Relaxed structures: TiNb4WC4

In TiNb4WC4, one Ti atom in 4 was replaced by Mg, Sc or Hf. All runs used one cell of 40 atoms, in which the atoms and the lattice relaxed.

TiNb4WC4 (P-1), relaxed in r2SCAN:
{"group": "P-1", "cell": {"a": 3.129, "b": 5.417, "c": 7.599, "alpha": 83.17, "beta": 78.16, "gamma": 89.99}, "sites": [["C", "2i", 0.0848, 0.6955, 0.8292], ["C", "2i", 0.4152, 0.8042, 0.1702], ["Nb", "2i", 0.163, 0.391, 0.67], ["Nb", "2i", 0.3344, 0.1096, 0.3335], ["Ti", "1e", 0.5, 0.5, 0], ["W", "1a", 0, 0, 0]]}

TiNb4WC4 (P-1), relaxed in PBEsol:
{"group": "P-1", "cell": {"a": 3.108, "b": 5.379, "c": 7.548, "alpha": 83.15, "beta": 78.17, "gamma": 89.99}, "sites": [["C", "2i", 0.0848, 0.6952, 0.8293], ["C", "2i", 0.4151, 0.8039, 0.1705], ["Nb", "2i", 0.1634, 0.3907, 0.6699], ["Nb", "2i", 0.3345, 0.11, 0.3331], ["Ti", "1e", 0.5, 0.5, 0], ["W", "1a", 0, 0, 0]]}

TiNb4WC4 (P-1), relaxed in HSE06:
{"group": "P-1", "cell": {"a": 3.113, "b": 5.391, "c": 7.554, "alpha": 83.15, "beta": 78.15, "gamma": 89.99}, "sites": [["C", "2i", 0.0847, 0.6946, 0.8293], ["C", "2i", 0.4151, 0.8034, 0.1705], ["Nb", "2i", 0.1623, 0.391, 0.6704], ["Nb", "2i", 0.335, 0.1095, 0.3327], ["Ti", "1e", 0.5, 0.5, 0], ["W", "1a", 0, 0, 0]]}

Mg substituting for Ti in TiNb4WC4 (P-1), 1 in 4, relaxed in r2SCAN:
{"group": "P-1", "cell": {"a": 8.294, "b": 8.295, "c": 8.797, "alpha": 70.21, "beta": 61.93, "gamma": 81.75}, "sites": [["C", "2i", 0.0385, 0.3378, 0.8256], ["C", "2i", 0.0913, 0.2802, 0.1713], ["C", "2i", 0.1618, 0.9659, 0.8292], ["C", "2i", 0.2138, 0.908, 0.1713], ["C", "2i", 0.293, 0.5924, 0.8259], ["C", "2i", 0.3375, 0.5336, 0.1708], ["C", "2i", 0.4119, 0.216, 0.8296], ["C", "2i", 0.4631, 0.1577, 0.1717], ["Mg", "1c", 0, 0.5, 0], ["Nb", "2i", 0.0555, 0.4465, 0.3274], ["Nb", "2i", 0.0698, 0.1785, 0.6648], ["Nb", "2i", 0.1813, 0.0674, 0.3342], ["Nb", "2i", 0.1932, 0.8013, 0.6732], ["Nb", "2i", 0.3061, 0.6954, 0.3297], ["Nb", "2i", 0.3197, 0.4301, 0.6672], ["Nb", "2i", 0.4264, 0.3186, 0.3357], ["Nb", "2i", 0.4434, 0.0541, 0.6701], ["Ti", "1d", 0.5, 0, 0], ["Ti", "2i", 0.2511, 0.7509, 0.0001], ["W", "2i", 0.1252, 0.1237, 0], ["W", "2i", 0.3764, 0.3753, 0.9995]]}

Mg substituting for Ti in TiNb4WC4 (P-1), 1 in 4, relaxed in PBEsol:
{"group": "P-1", "cell": {"a": 8.237, "b": 8.239, "c": 8.738, "alpha": 70.23, "beta": 61.92, "gamma": 81.77}, "sites": [["C", "2i", 0.0383, 0.3379, 0.8257], ["C", "2i", 0.091, 0.2802, 0.1717], ["C", "2i", 0.162, 0.9658, 0.829], ["C", "2i", 0.2141, 0.9079, 0.1713], ["C", "2i", 0.2929, 0.5925, 0.8259], ["C", "2i", 0.3372, 0.5337, 0.1709], ["C", "2i", 0.4124, 0.2158, 0.8294], ["C", "2i", 0.4633, 0.1576, 0.1717], ["Mg", "1c", 0, 0.5, 0], ["Nb", "2i", 0.0555, 0.4464, 0.3278], ["Nb", "2i", 0.0696, 0.1785, 0.6651], ["Nb", "2i", 0.1815, 0.0672, 0.334], ["Nb", "2i", 0.1933, 0.8015, 0.6728], ["Nb", "2i", 0.3061, 0.6952, 0.3299], ["Nb", "2i", 0.3196, 0.4301, 0.6674], ["Nb", "2i", 0.4266, 0.3186, 0.3353], ["Nb", "2i", 0.4434, 0.0542, 0.6698], ["Ti", "1d", 0.5, 0, 0], ["Ti", "2i", 0.251, 0.7509, 0.0001], ["W", "2i", 0.1254, 0.1236, 0], ["W", "2i", 0.3765, 0.3749, 0.9996]]}

Sc substituting for Ti in TiNb4WC4 (P-1), 1 in 4, relaxed in r2SCAN:
{"group": "P-1", "cell": {"a": 8.3, "b": 8.3, "c": 8.815, "alpha": 61.93, "beta": 70.26, "gamma": 81.78}, "sites": [["C", "2i", 0.0336, 0.8381, 0.1705], ["C", "2i", 0.0933, 0.7935, 0.8245], ["C", "2i", 0.1615, 0.4616, 0.1755], ["C", "2i", 0.2206, 0.41, 0.8262], ["C", "2i", 0.2841, 0.0881, 0.1702], ["C", "2i", 0.342, 0.0369, 0.8289], ["C", "2i", 0.4083, 0.7136, 0.1708], ["C", "2i", 0.4661, 0.6618, 0.8295], ["Nb", "2i", 0.054, 0.4444, 0.6699], ["Nb", "2i", 0.0702, 0.1785, 0.3344], ["Nb", "2i", 0.1813, 0.073, 0.6652], ["Nb", "2i", 0.1959, 0.8061, 0.3291], ["Nb", "2i", 0.304, 0.6952, 0.6702], ["Nb", "2i", 0.3212, 0.43, 0.3344], ["Nb", "2i", 0.4322, 0.3191, 0.6662], ["Nb", "2i", 0.4461, 0.0561, 0.3292], ["Sc", "1c", 0, 0.5, 0], ["Ti", "1d", 0.5, 0, 0], ["Ti", "2i", 0.2512, 0.751, 0.0003], ["W", "2i", 0.125, 0.1237, 0.0003], ["W", "2i", 0.3762, 0.3747, 0.9999]]}

Sc substituting for Ti in TiNb4WC4 (P-1), 1 in 4, relaxed in PBEsol:
{"group": "P-1", "cell": {"a": 8.241, "b": 8.242, "c": 8.754, "alpha": 101.71, "beta": 118.07, "gamma": 98.22}, "sites": [["C", "2i", 0.0085, 0.4663, 0.1707], ["C", "2i", 0.1155, 0.9082, 0.8293], ["C", "2i", 0.1343, 0.842, 0.171], ["C", "2i", 0.2364, 0.2796, 0.8261], ["C", "2i", 0.2582, 0.2158, 0.1704], ["C", "2i", 0.3631, 0.6613, 0.8248], ["C", "2i", 0.3821, 0.5933, 0.1752], ["C", "2i", 0.4913, 0.034, 0.8293], ["Nb", "2i", 0.0148, 0.9324, 0.3336], ["Nb", "2i", 0.1142, 0.446, 0.6697], ["Nb", "2i", 0.1354, 0.3042, 0.3293], ["Nb", "2i", 0.2357, 0.8213, 0.6659], ["Nb", "2i", 0.2617, 0.6814, 0.3345], ["Nb", "2i", 0.3651, 0.1959, 0.67], ["Nb", "2i", 0.3856, 0.0539, 0.3294], ["Nb", "2i", 0.4872, 0.5702, 0.666], ["Sc", "1e", 0.5, 0.5, 0], ["Ti", "1a", 0, 0, 0], ["Ti", "2i", 0.2489, 0.751, 0.9998], ["W", "2i", 0.124, 0.3749, 0.0002], ["W", "2i", 0.3747, 0.1239, 0]]}

Sc substituting for Ti in TiNb4WC4 (P-1), 1 in 4, relaxed in HSE06:
{"group": "P-1", "cell": {"a": 8.259, "b": 8.259, "c": 8.762, "alpha": 70.24, "beta": 61.95, "gamma": 81.84}, "sites": [["C", "2i", 0.0379, 0.339, 0.8243], ["C", "2i", 0.0896, 0.2795, 0.1743], ["C", "2i", 0.1622, 0.9659, 0.8292], ["C", "2i", 0.2142, 0.9078, 0.1707], ["C", "2i", 0.2931, 0.5939, 0.8244], ["C", "2i", 0.3376, 0.5339, 0.1708], ["C", "2i", 0.4123, 0.2157, 0.8295], ["C", "2i", 0.4636, 0.1576, 0.1711], ["Nb", "2i", 0.0559, 0.446, 0.3295], ["Nb", "2i", 0.0696, 0.1785, 0.6664], ["Nb", "2i", 0.1814, 0.0679, 0.3328], ["Nb", "2i", 0.195, 0.8039, 0.6708], ["Nb", "2i", 0.3063, 0.6958, 0.3287], ["Nb", "2i", 0.3212, 0.4296, 0.6664], ["Nb", "2i", 0.4273, 0.3188, 0.334], ["Nb", "2i", 0.4435, 0.0539, 0.6713], ["Sc", "1c", 0, 0.5, 0], ["Ti", "1d", 0.5, 0, 0], ["Ti", "2i", 0.251, 0.7512, 0.0003], ["W", "2i", 0.1253, 0.1238, 0.0001], ["W", "2i", 0.3764, 0.3749, 0.9997]]}

Hf substituting for Ti in TiNb4WC4 (P-1), 1 in 4, relaxed in r2SCAN:
{"group": "P-1", "cell": {"a": 8.298, "b": 8.298, "c": 8.826, "alpha": 101.67, "beta": 118.03, "gamma": 98.22}, "sites": [["C", "2i", 0.0087, 0.4662, 0.1704], ["C", "2i", 0.1161, 0.9085, 0.8296], ["C", "2i", 0.1339, 0.8417, 0.1706], ["C", "2i", 0.2357, 0.2791, 0.8256], ["C", "2i", 0.2581, 0.2157, 0.1698], ["C", "2i", 0.3629, 0.6613, 0.8249], ["C", "2i", 0.3821, 0.5935, 0.1752], ["C", "2i", 0.4915, 0.0339, 0.8297], ["Hf", "1e", 0.5, 0.5, 0], ["Nb", "2i", 0.014, 0.9314, 0.3335], ["Nb", "2i", 0.112, 0.4458, 0.6679], ["Nb", "2i", 0.1351, 0.3036, 0.3293], ["Nb", "2i", 0.2361, 0.8206, 0.6659], ["Nb", "2i", 0.2625, 0.681, 0.3344], ["Nb", "2i", 0.3641, 0.1941, 0.6678], ["Nb", "2i", 0.385, 0.0536, 0.3293], ["Nb", "2i", 0.487, 0.5705, 0.6645], ["Ti", "1a", 0, 0, 0], ["Ti", "2i", 0.2488, 0.7511, 0.9999], ["W", "2i", 0.123, 0.3748, 0.0004], ["W", "2i", 0.3747, 0.1228, 0.9999]]}

Hf substituting for Ti in TiNb4WC4 (P-1), 1 in 4, relaxed in PBEsol:
{"group": "P-1", "cell": {"a": 8.242, "b": 8.242, "c": 8.764, "alpha": 101.65, "beta": 118.01, "gamma": 98.23}, "sites": [["C", "2i", 0.0087, 0.4662, 0.1707], ["C", "2i", 0.1159, 0.9083, 0.8296], ["C", "2i", 0.1341, 0.8418, 0.1706], ["C", "2i", 0.2354, 0.2789, 0.8252], ["C", "2i", 0.2581, 0.2157, 0.17], ["C", "2i", 0.3627, 0.6615, 0.8248], ["C", "2i", 0.382, 0.5936, 0.1753], ["C", "2i", 0.4914, 0.034, 0.8295], ["Hf", "1e", 0.5, 0.5, 0], ["Nb", "2i", 0.0144, 0.9318, 0.3333], ["Nb", "2i", 0.112, 0.4458, 0.6679], ["Nb", "2i", 0.1354, 0.3037, 0.3294], ["Nb", "2i", 0.2359, 0.8209, 0.6661], ["Nb", "2i", 0.2622, 0.6812, 0.3342], ["Nb", "2i", 0.3639, 0.1943, 0.6679], ["Nb", "2i", 0.3854, 0.0537, 0.3293], ["Nb", "2i", 0.4871, 0.5705, 0.665], ["Ti", "1a", 0, 0, 0], ["Ti", "2i", 0.2489, 0.751, 0.9999], ["W", "2i", 0.1231, 0.3748, 0.0003], ["W", "2i", 0.3748, 0.123, 0]]}

Hf substituting for Ti in TiNb4WC4 (P-1), 1 in 4, relaxed in HSE06:
{"group": "P-1", "cell": {"a": 8.258, "b": 8.258, "c": 8.778, "alpha": 61.95, "beta": 70.31, "gamma": 81.83}, "sites": [["C", "2i", 0.034, 0.8377, 0.1707], ["C", "2i", 0.0943, 0.7935, 0.8243], ["C", "2i", 0.1613, 0.4624, 0.1756], ["C", "2i", 0.2213, 0.4104, 0.8248], ["C", "2i", 0.2845, 0.0879, 0.17], ["C", "2i", 0.3423, 0.0361, 0.8294], ["C", "2i", 0.4079, 0.7141, 0.1703], ["C", "2i", 0.4657, 0.6622, 0.8296], ["Hf", "1c", 0, 0.5, 0], ["Nb", "2i", 0.0543, 0.4441, 0.6683], ["Nb", "2i", 0.0706, 0.1777, 0.3347], ["Nb", "2i", 0.181, 0.072, 0.6663], ["Nb", "2i", 0.1963, 0.8059, 0.3289], ["Nb", "2i", 0.3059, 0.6963, 0.6684], ["Nb", "2i", 0.321, 0.43, 0.3335], ["Nb", "2i", 0.4315, 0.319, 0.6673], ["Nb", "2i", 0.4462, 0.056, 0.3288], ["Ti", "1d", 0.5, 0, 0], ["Ti", "2i", 0.2512, 0.7511, 0.0002], ["W", "2i", 0.1251, 0.1226, 0.0005], ["W", "2i", 0.3772, 0.3748, 0.9999]]}
